Relaxed structures: Sr2AgCu3P4

One point defect at a time was put into Sr2AgCu3P4: Ag-on-P antisite (site 1 of 3); Cu vacancy (4-fold site); Cu vacancy (5-fold site). The perfect cell has 30 atoms. Its lattice was held, and the atoms relaxed.

Sr2AgCu3P4 (P-4m2), relaxed in r2SCAN:
{"group": "P-4m2", "cell": {"a": 4.224, "c": 9.885}, "sites": [["Ag", "1b", 0.5, 0.5, 0], ["Cu", "1a", 0, 0, 0], ["Cu", "2g", 0, 0.5, 0.3849], ["P", "1c", 0.5, 0.5, 0.5], ["P", "1d", 0, 0, 0.5], ["P", "2g", 0, 0.5, 0.1442], ["Sr", "2g", 0, 0.5, 0.7447]]}

Sr2AgCu3P4 (P-4m2), relaxed in PBEsol:
{"group": "P-4m2", "cell": {"a": 4.173, "c": 9.779}, "sites": [["Ag", "1b", 0.5, 0.5, 0], ["Cu", "1a", 0, 0, 0], ["Cu", "2g", 0, 0.5, 0.3829], ["P", "1c", 0.5, 0.5, 0.5], ["P", "1d", 0, 0, 0.5], ["P", "2g", 0, 0.5, 0.143], ["Sr", "2g", 0, 0.5, 0.7445]]}

A neutral Ag-on-P antisite (site 1 of 3) in Sr2AgCu3P4 (P-4m2), 30-atom cell, relaxed in r2SCAN:
{"group": "C222", "cell": {"a": 5.973, "b": 17.919, "c": 9.885}, "sites": [["Ag", "2b", 0, 0.5, 0], ["Ag", "2c", 0, 0.5, 0.5], ["Ag", "4g", 0, 0.1693, 0], ["Cu", "2a", 0, 0, 0], ["Cu", "4g", 0, 0.3314, 0], ["Cu", "4k", 0.25, 0.25, 0.3882], ["Cu", "8l", 0.2215, 0.0874, 0.625], ["P", "2d", 0, 0, 0.5], ["P", "4h", 0, 0.1672, 0.5], ["P", "4h", 0, 0.3456, 0.5], ["P", "4k", 0.25, 0.25, 0.1472], ["P", "8l", 0.2481, 0.083, 0.8575], ["Sr", "4k", 0.25, 0.25, 0.7396], ["Sr", "8l", 0.2485, 0.4149, 0.2495]]}

A neutral Ag-on-P antisite (site 1 of 3) in Sr2AgCu3P4 (P-4m2), 30-atom cell, relaxed in PBEsol:
{"group": "C222", "cell": {"a": 5.901, "b": 17.703, "c": 9.779}, "sites": [["Ag", "2b", 0, 0.5, 0], ["Ag", "2c", 0, 0.5, 0.5], ["Ag", "4g", 0, 0.169, 0], ["Cu", "2a", 0, 0, 0], ["Cu", "4g", 0, 0.3319, 0], ["Cu", "4k", 0.25, 0.25, 0.3861], ["Cu", "8l", 0.2228, 0.0875, 0.6261], ["P", "2d", 0, 0, 0.5], ["P", "4h", 0, 0.1676, 0.5], ["P", "4h", 0, 0.344, 0.5], ["P", "4k", 0.25, 0.25, 0.146], ["P", "8l", 0.2484, 0.0832, 0.8588], ["Sr", "4k", 0.25, 0.25, 0.7404], ["Sr", "8l", 0.2482, 0.4151, 0.2503]]}

A neutral Cu vacancy (4-fold site) in Sr2AgCu3P4 (P-4m2), 30-atom cell, relaxed in r2SCAN:
{"group": "C222", "cell": {"a": 5.973, "b": 17.919, "c": 9.885}, "sites": [["Ag", "2b", 0, 0.5, 0], ["Ag", "4g", 0, 0.1635, 0], ["Cu", "4g", 0, 0.3311, 0], ["Cu", "4k", 0.25, 0.25, 0.382], ["Cu", "8l", 0.2428, 0.4153, 0.6146], ["P", "2c", 0, 0.5, 0.5], ["P", "2d", 0, 0, 0.5], ["P", "4h", 0, 0.1658, 0.5], ["P", "4h", 0, 0.3315, 0.5], ["P", "4k", 0.25, 0.25, 0.1421], ["P", "8l", 0.2308, 0.4108, 0.8537], ["Sr", "4k", 0.25, 0.25, 0.7438], ["Sr", "8l", 0.2404, 0.0806, 0.2497]]}

A neutral Cu vacancy (4-fold site) in Sr2AgCu3P4 (P-4m2), 30-atom cell, relaxed in PBEsol:
{"group": "C222", "cell": {"a": 5.901, "b": 17.703, "c": 9.779}, "sites": [["Ag", "2b", 0, 0.5, 0], ["Ag", "4g", 0, 0.1638, 0], ["Cu", "4g", 0, 0.3308, 0], ["Cu", "4k", 0.25, 0.25, 0.3805], ["Cu", "8l", 0.2439, 0.4155, 0.6164], ["P", "2c", 0, 0.5, 0.5], ["P", "2d", 0, 0, 0.5], ["P", "4h", 0, 0.166, 0.5], ["P", "4h", 0, 0.3318, 0.5], ["P", "4k", 0.25, 0.25, 0.1411], ["P", "8l", 0.2316, 0.4112, 0.8553], ["Sr", "4k", 0.25, 0.25, 0.7439], ["Sr", "8l", 0.2415, 0.081, 0.2507]]}

A neutral Cu vacancy (5-fold site) in Sr2AgCu3P4 (P-4m2), 30-atom cell, relaxed in r2SCAN:
29
Lattice="4.2235 4.2235 0 -4.2235 8.447 0 0 0 9.8846" pbc="T T T"
Ag 2.091 6.324 0.023
Ag -2.091 10.57 0.023
Cu -0.01 0.061 0.053
Cu 0.01 4.162 0.053
P -2.083 4.225 1.432
P 2.112 4.224 1.437
P -2.141 8.445 1.432
Sr -0.026 6.37 2.468
Sr 0.026 10.524 2.468
Sr 0 2.112 2.59
Cu -2.089 4.212 3.798
Cu 2.112 4.224 3.768
Cu -2.134 8.458 3.798
P 0.078 4.45 4.918
P -2.112 6.335 4.936
P 1.895 6.265 4.916
P 0 8.447 4.926
P -1.895 10.63 4.916
P -0.078 12.444 4.918
Cu -0.08 6.43 6.148
Cu 0.08 10.465 6.148
Sr -2.011 4.141 7.315
Sr 2.112 4.224 7.322
Sr -2.213 8.529 7.315
P -0.004 6.372 8.48
P 0.004 10.522 8.48
P 0 2.112 8.558
Ag -2.112 6.335 9.85
Cu 0 8.447 9.796

A neutral Cu vacancy (5-fold site) in Sr2AgCu3P4 (P-4m2), 30-atom cell, relaxed in PBEsol:
29
Lattice="4.1727 4.1727 0 -4.1727 8.3454 0 0 0 9.7795" pbc="T T T"
Cu 0.004 0.008 0.021
Cu -0.004 4.165 0.021
Ag 2.046 6.261 0.017
Ag -2.046 10.43 0.017
P -2.086 4.181 1.408
P 2.086 4.173 1.4
P -2.086 8.338 1.408
Sr 0 2.086 2.476
Sr -0.005 6.261 2.519
Sr 0.005 10.429 2.519
Cu 2.086 4.173 3.728
Cu -2.067 4.154 3.759
Cu -2.106 8.364 3.759
P 2.089 2.126 4.89
P 0.041 4.178 4.889
P 4.132 4.168 4.889
P 2.084 6.219 4.89
P -2.086 6.259 4.881
P 0 8.345 4.879
Cu -0.012 6.275 6.016
Cu 0.012 10.416 6.016
Sr -2.024 4.116 7.24
Sr -2.149 8.402 7.24
Sr 2.086 4.173 7.254
P -0.01 6.274 8.371
P 0.01 10.417 8.371
P 0 2.086 8.48
Ag -2.086 6.259 9.765
Cu 0 8.345 9.756
